Mg3V5Fe (C2)

The starting structure is that of Ti5CuSn3 (Amm2), with Cu replaced by Fe, Ti replaced by V, and Sn replaced by Mg.

Method
VASP relaxed the atoms and the lattice in PBE, with PBE PAW potentials (Mg, V_pv, Fe_pv), a 520 eV cutoff, Gaussian smearing of 0.1 eV and 5×4×4 k-points along the computed cell's own vectors. The spins are collinear and spin–orbit coupling is left out, so no moment has an orbital part. An atom's moment is the part within a sphere round it, so the atoms' moments needn't add up to the cell's. In a test, such moments on V to Ni lay typically 0.2 to 0.4 μB from measured ordered moments. In a test, a search of spin orders like the one below ended with antiparallel spins for three in four known antiferromagnets, and with parallel ones for seven in eight ferromagnets.

Computing times, on virtual CPUs of a shared server
Method | k-points | Work | Runs | Total CPU time
PBE (VASP) | 5×4×4 | 1 cell of 18 atoms, relaxed | 42 | 38 h
A total includes any relaxation, mostly from another method's geometry, and further runs for band edges, spin states, other properties or references, whose cells and meshes can differ.

A machine-learned potential finds that the relaxed structure, once disturbed, distorts and gains about 15 meV per atom or more. The relaxed crystal lies within 0.1 Å of the higher symmetry C2221. In a test of crystals so near a higher symmetry, about one in twenty had stopped over 1 meV per atom short of its minimum. The PBE formation energy is against the pure elements, each relaxed by the same method, and has no fitted corrections. In a test on known compounds, such values lay typically 0.05 eV per atom from measured enthalpies, and over 0.18 in one case of ten.

Results
Property | Method and value
Net spin moment of the 18-atom cell | PBE gives 1.47 μB
Formation energy | PBE gives 0.460 eV/atom
Volume | PBE gives 15.90 Å³ per atom

In PBE the state given has antiparallel spins that don't cancel, and no gap or one of under 0.1 eV. Its spins started with sizes of 2.5 μB on V and 3 μB on Fe. The crystal was first relaxed from a start with parallel spins, and two other patterns of signs were then tried at that geometry. The lower lay 2 meV per atom of Fe or V below the first state, so it was relaxed in its turn and is the one given. The first had no atom with a moment of 0.1 μB or more, with a net moment of 0.00 μB for this cell. So small a difference leaves the true order open. The relaxation kept the symmetry of the atoms and their starting spins. Any distortions of under 0.02 Å were then averaged out. The crystal started in the space group Amm2 and ended in C2. That change may belong to this one state at 0 K, and need not be seen in a sample.

As the formation energy is positive, the crystal is unstable against its elements in this method.

Structure
The crystal is monoclinic (C2). Its 18-atom cell in JSON:
{"lattice_angstrom": [[5.1615, 0.0, 0.0], [0.0, 6.968, 3.9799], [0.0, -6.968, 3.9799]], "species": ["Mg", "Mg", "Mg", "Mg", "Mg", "Mg", "V", "V", "V", "V", "V", "V", "V", "V", "V", "V", "Fe", "Fe"], "fractional": [[0.0, 0.6125, 0.6125], [0.5, 0.3872, 0.3872], [0.0747, 0.9933, 0.3829], [0.5771, 0.0071, 0.618], [0.9253, 0.3829, 0.9933], [0.4229, 0.618, 0.0071], [0.0, 0.2321, 0.2321], [0.5, 0.7675, 0.7675], [0.0878, 0.0055, 0.7597], [0.5856, 0.9948, 0.2424], [0.9122, 0.7597, 0.0055], [0.4144, 0.2424, 0.9948], [0.2512, 0.314, 0.6853], [0.2512, 0.6565, 0.3458], [0.7488, 0.6853, 0.314], [0.7488, 0.3458, 0.6565], [0.2502, 0.969, 0.031], [0.7498, 0.031, 0.969]]}

Spin moments in μB, in the same order of atoms:
PBE: 0.01 0.01 0.00 0.00 0.00 0.00 −0.97 −0.96 0.57 0.59 0.57 0.59 −1.64 1.78 −1.64 1.78 0.33 0.33